Relaxed structures: AgCuO4

A uniaxial stress strained AgCuO4 along [010]. Positive strain is tensile. Indices refer to the conventional cell of the ordered crystal (Imma). The atoms and the rest of the lattice relaxed, so that the only stress is the imposed one.

AgCuO4 (Imma), spin-polarized, relaxed in PBE (VASP):
{"group": "Imma", "cell": {"a": 5.564, "b": 6.165, "c": 9.407}, "sites": [["Ag", "4a", 0, 0, 0], ["Cu", "4d", 0.25, 0.25, 0.75], ["O", "8h", 0, 0.0493, 0.7817], ["O", "8i", 0.235, 0.25, 0.0062]]}

AgCuO4 (Imma), -2% uniaxial strain along [010], spin-polarized, relaxed in PBE (VASP):
{"group": "Imma", "cell": {"a": 5.564, "b": 6.042, "c": 9.483}, "sites": [["Ag", "4a", 0, 0, 0], ["Cu", "4d", 0.25, 0.25, 0.75], ["O", "8h", 0, 0.0459, 0.7832], ["O", "8i", 0.2387, 0.25, 0.0055]]}

AgCuO4 (Imma), -1% uniaxial strain along [010], spin-polarized, relaxed in PBE (VASP):
{"group": "Imma", "cell": {"a": 5.564, "b": 6.104, "c": 9.447}, "sites": [["Ag", "4a", 0, 0, 0], ["Cu", "4d", 0.25, 0.25, 0.75], ["O", "8h", 0, 0.0477, 0.7825], ["O", "8i", 0.2367, 0.25, 0.006]]}

AgCuO4 (Imma), +1% uniaxial strain along [010], spin-polarized, relaxed in PBE (VASP):
{"group": "Imma", "cell": {"a": 5.567, "b": 6.227, "c": 9.364}, "sites": [["Ag", "4a", 0, 0, 0], ["Cu", "4d", 0.25, 0.25, 0.75], ["O", "8h", 0, 0.051, 0.7808], ["O", "8i", 0.2332, 0.25, 0.0063]]}

AgCuO4 (Imma), +2% uniaxial strain along [010], spin-polarized, relaxed in PBE (VASP):
{"group": "Imma", "cell": {"a": 5.572, "b": 6.288, "c": 9.315}, "sites": [["Ag", "4b", 0, 0, 0.5], ["Cu", "4d", 0.25, 0.25, 0.75], ["O", "8h", 0, 0.0526, 0.7205], ["O", "8i", 0.2314, 0.25, 0.4941]]}

AgCuO4 (Imma), +2% uniaxial strain along [010], other dimensions held, spin-polarized, relaxed in PBE (VASP):
{"group": "Imma", "cell": {"a": 5.564, "b": 6.288, "c": 9.407}, "sites": [["Ag", "4a", 0, 0, 0], ["Cu", "4d", 0.25, 0.25, 0.75], ["O", "8h", 0, 0.0528, 0.7811], ["O", "8i", 0.2317, 0.25, 0.0057]]}
